Relaxed structures: LiCoO2

A uniaxial stress strained LiCoO2 along [0001]. Positive strain is tensile. The atoms and the rest of the lattice relaxed, so that the only stress is the imposed one.

LiCoO2 (R-3m), relaxed in revPBE (GPAW):
{"group": "R-3m", "cell": {"a": 2.876, "c": 14.237}, "sites": [["Co", "3b", 0, 0, 0.5], ["Li", "3a", 0, 0, 0], ["O", "6c", 0, 0, 0.2385]]}

LiCoO2 (R-3m), +1.5% uniaxial strain along [0001], relaxed in PBEsol (VASP):
{"group": "R-3m", "cell": {"a": 2.809, "c": 14.004}, "sites": [["Co", "3b", 0, 0, 0.5], ["Li", "3a", 0, 0, 0], ["O", "6c", 0, 0, 0.2386]]}

LiCoO2 (R-3m), +1.5% uniaxial strain along [0001], relaxed in revPBE (GPAW):
{"group": "R-3m", "cell": {"a": 2.87, "c": 14.451}, "sites": [["Co", "3b", 0, 0, 0.5], ["Li", "3a", 0, 0, 0], ["O", "6c", 0, 0, 0.2381]]}

LiCoO2 (R-3m), +1.5% uniaxial strain along [0001], relaxed in LDA (SIESTA):
{"group": "R-3m", "cell": {"a": 2.782, "c": 13.726}, "sites": [["Co", "3b", 0, 0, 0.5], ["Li", "3a", 0, 0, 0], ["O", "6c", 0, 0, 0.2395]]}

LiCoO2 (R-3m), +3% uniaxial strain along [0001], relaxed in PBEsol (VASP):
{"group": "R-3m", "cell": {"a": 2.803, "c": 14.211}, "sites": [["Co", "3b", 0, 0, 0.5], ["Li", "3a", 0, 0, 0], ["O", "6c", 0, 0, 0.2381]]}

LiCoO2 (R-3m), +3% uniaxial strain along [0001], relaxed in revPBE (GPAW):
{"group": "R-3m", "cell": {"a": 2.865, "c": 14.665}, "sites": [["Co", "3b", 0, 0, 0.5], ["Li", "3a", 0, 0, 0], ["O", "6c", 0, 0, 0.2376]]}

LiCoO2 (R-3m), +3% uniaxial strain along [0001], relaxed in LDA (SIESTA):
{"group": "R-3m", "cell": {"a": 2.775, "c": 13.929}, "sites": [["Co", "3b", 0, 0, 0.5], ["Li", "3a", 0, 0, 0], ["O", "6c", 0, 0, 0.2389]]}

LiCoO2 (R-3m), +4.5% uniaxial strain along [0001], relaxed in PBEsol (VASP):
{"group": "R-3m", "cell": {"a": 2.798, "c": 14.418}, "sites": [["Co", "3b", 0, 0, 0.5], ["Li", "3a", 0, 0, 0], ["O", "6c", 0, 0, 0.2376]]}

LiCoO2 (R-3m), +4.5% uniaxial strain along [0001], relaxed in revPBE (GPAW):
{"group": "R-3m", "cell": {"a": 2.86, "c": 14.878}, "sites": [["Co", "3b", 0, 0, 0.5], ["Li", "3a", 0, 0, 0], ["O", "6c", 0, 0, 0.2371]]}

LiCoO2 (R-3m), +4.5% uniaxial strain along [0001], relaxed in LDA (SIESTA):
{"group": "R-3m", "cell": {"a": 2.77, "c": 14.132}, "sites": [["Co", "3b", 0, 0, 0.5], ["Li", "3a", 0, 0, 0], ["O", "6c", 0, 0, 0.2384]]}

LiCoO2 (R-3m), +4.5% uniaxial strain along [0001], other dimensions held, relaxed in PBEsol (VASP):
{"group": "R-3m", "cell": {"a": 2.815, "c": 14.418}, "sites": [["Co", "3b", 0, 0, 0.5], ["Li", "3a", 0, 0, 0], ["O", "6c", 0, 0, 0.2372]]}

LiCoO2 (R-3m), +4.5% uniaxial strain along [0001], other dimensions held, relaxed in revPBE (GPAW):
{"group": "R-3m", "cell": {"a": 2.876, "c": 14.878}, "sites": [["Co", "3b", 0, 0, 0.5], ["Li", "3a", 0, 0, 0], ["O", "6c", 0, 0, 0.2367]]}

LiCoO2 (R-3m), +4.5% uniaxial strain along [0001], other dimensions held, relaxed in LDA (SIESTA):
{"group": "R-3m", "cell": {"a": 2.789, "c": 14.132}, "sites": [["Co", "3b", 0, 0, 0.5], ["Li", "3a", 0, 0, 0], ["O", "6c", 0, 0, 0.2379]]}
